PrNiO3 (Pnma)

The starting structure is Materials Project mp-22280.

VASP relaxed the atoms and the lattice in PBE+U, with PBE PAW potentials (O, Ni_pv, Pr_3), a 520 eV cutoff, Gaussian smearing of 0.05 eV, U = 6.2 eV on Ni d and 4×3×4 k-points along the computed cell's own vectors. r2SCAN was run once at that geometry, with no U, from the same starting spins. The spins are collinear and spin–orbit coupling is left out, so no moment has an orbital part. An atom's moment is the part within a sphere round it, so the atoms' moments needn't add up to the cell's. In a test, such moments on V to Ni lay typically 0.2 to 0.4 μB from measured ordered moments. In a test, a search of spin orders like the one below ended with antiparallel spins for three in four known antiferromagnets, and with parallel ones for seven in eight ferromagnets.

Computing times, on virtual CPUs of a shared Intel Xeon server
Method | k-points | Work | Runs | Total CPU time
PBE+U (VASP) | 4×3×4 | 1 cell of 20 atoms, relaxed | 10 | 8.5 h
r2SCAN (VASP) | 4×3×4 | 1 cell of 20 atoms, fixed geometry | 1 | 41 min
A total includes any relaxation, mostly from another method's geometry, and further runs for band edges, spin states, other properties or references, whose cells and meshes can differ.

The 4f electrons of Pr are frozen in the core, as in Pr³⁺, so no computed moment includes theirs. By Hund's rules the free ion has 3.2 μB, from spin and orbit together, and a crystal's field can lower that. In a metal, r2SCAN tends to overstate moments. The PBE+U formation energy is against the pure elements, each relaxed by the same method but with no U on Ni. It includes the fitted corrections of Wang et al. (2021) that the Materials Project uses: −0.687 eV for each O and −2.541 eV for each Ni. In a test on known compounds, such values lay typically 0.05 eV per atom from measured enthalpies, and over 0.18 in one case of ten. It doesn't show whether the crystal is stable against other compounds.

The crystal is orthorhombic, Pnma (No. 62), with a = 5.483 Å, b = 7.760 Å, c = 5.479 Å. These and the sites are of the conventional cell, and the computed one has 20 atoms.

Element | Site | Position | Spin moment in PBE+U, without the 4f electrons of Pr (μB) | Spin moment in r2SCAN, without the 4f electrons of Pr (μB)
O | 8d | 0.2157, 0.5414, 0.2173 | −0.13 | −0.02
O | 4c | 0.4889, 1/4, 0.0752 | −0.12 | 0.00
Ni | 4b | 0, 0, 1/2 | 1.42 | 1.03
Pr | 4c | 0.0418, 1/4, 0.9909 | 0.01 | 0.00

Net spin moment of the 20-atom cell, without the 4f electrons of Pr: PBE+U gives 4.00 μB, r2SCAN gives 4.00 μB
Formation energy: PBE+U gives −2.426 eV/atom
Volume: PBE+U gives 11.66 Å³ per atom

In PBE+U the state given has parallel spins, and no gap or one of under 0.1 eV. Its spins started with sizes of 1 μB on Ni. The crystal was first relaxed from a start with parallel spins, and two other patterns of signs were then tried at that geometry. The first state is the one given. The nearest other had antiparallel spins that cancel, and lay 117 meV per atom of Ni above it. An order that wasn't tried may lie lower. The relaxation kept the symmetry of the atoms and their starting spins. Any distortions of under 0.02 Å were then averaged out.

The measured lattice constant a is 5.3753 Å (Lacorre et al., 1991; the middle of 3 reports), while PBE+U gives 5.483 Å. The measured lattice constant b is 7.6206 Å (Lacorre et al., 1991; the middle of 3 reports), while PBE+U gives 7.760 Å. The measured lattice constant c is 5.4155 Å (García-Muñoz et al., 1992; the middle of 3 reports), while PBE+U gives 5.479 Å.